Orthorhombic Mo2W2AlS8 from first principles

Mo2W2AlS8 was derived from Mo4AlS8 (F-43m) by replacing 50% of the Mo by W in an ordered pattern.

How was it computed?
The geometry is from PBEsol (VASP, 450 eV cutoff) under symmetry constraints. Values from the machine-learned potential SevenNet-l3i5 follow a separate relaxation.

Computing times, on virtual CPUs of a shared server
Method | k-points | One run
PBEsol (VASP) | 6×6×6 | not given
r2SCAN (Quantum ESPRESSO) | 6×6×6 | 10 min on 16 CPUs
SevenNet-l3i5 | n/a | under 1 s on 1 CPU
One run is the wall time to compute the 13-atom cell from scratch, at fixed geometry with those k-points, plus any analysis of its bands, orbitals and charges, which differs between methods.

The density of states is a broadened average over interpolated bands, and can be 20% or more from the value at the Fermi level itself. The orbitals' densities at the program's own Fermi level add up to more than the PBEsol density of states. Two such values in three are over 10% too low, and some by half. The formation energy's elemental references include the S8 molecule.

Where are the atoms?
The crystal is orthorhombic (Imm2). Its primitive cell in fractional coordinates:
a, b, c = 6.835, 6.835, 6.813 Å; α, β, γ = 60.1°, 60.1°, 60.21°
Al 0.0004 0.0004 0.9996
S 0.1363 0.5937 0.135
S 0.1361 0.1361 0.5931
S 0.1361 0.1361 0.1348
S 0.0929 0.6352 0.636
S 0.6345 0.6345 0.6355
S 0.6345 0.6345 0.0956
S 0.6352 0.0929 0.636
S 0.5937 0.1363 0.135
Mo 0.3963 0.8096 0.397
Mo 0.8096 0.3963 0.397
W 0.3972 0.3972 0.8071
W 0.3972 0.3972 0.3984

What is known of its stability?
At 0 K, SevenNet-l3i5 finds no imaginary vibration at the zone centre. Its PBEsol energy of mixing from Mo4AlS8 and W4AlS8 in the F-43m structure is −5 meV/atom.

What does the calculation predict?
Property | Method and value
Formation energy (eV/atom) | PBEsol gives −0.867, SevenNet-l3i5 gives −0.786
Volume per atom (Å³) | PBEsol gives 17.36, SevenNet-l3i5 gives 18.14
Bulk modulus (GPa) | SevenNet-l3i5 gives 87
Density of states within 0.4 eV of E_F (states/eV per atom) | PBEsol gives 0.37

It has no band gap in PBEsol, and the states at the Fermi level are mainly Mo d and W d.